Relaxed structures: LiSbS3

Superlattices of LiSbS3 and LiTaS3 were built with (0001) interfaces. Each has n planes of Sb and then n of Ta, and n was varied. Indices refer to the conventional cell of the ordered crystal (R3c). Each stands free: its atoms and lattice relaxed, so the two kinds of layer share one in-plane lattice. The two pure crystals are given unstrained, in the same structure.

Li2TaSbS6 (R3), 2 + 2 superlattice, relaxed in PBEsol (VASP):
{"group": "R3", "cell": {"a": 6.276, "c": 33.553}, "sites": [["Li", "3a", 0, 0, 0.15], ["Li", "3a", 0, 0, 0.3966], ["Li", "3a", 0, 0, 0.6445], ["Li", "3a", 0, 0, 0.9013], ["S", "9b", 0.0089, 0.6561, 0.3617], ["S", "9b", 0.0216, 0.6737, 0.8661], ["S", "9b", 0.0319, 0.3527, 0.1124], ["S", "9b", 0.0427, 0.3348, 0.95], ["Sb", "3a", 0, 0, 0.4965], ["Sb", "3a", 0, 0, 0.7462], ["Ta", "3a", 0, 0, 0.243], ["Ta", "3a", 0, 0, 0.9948]]}
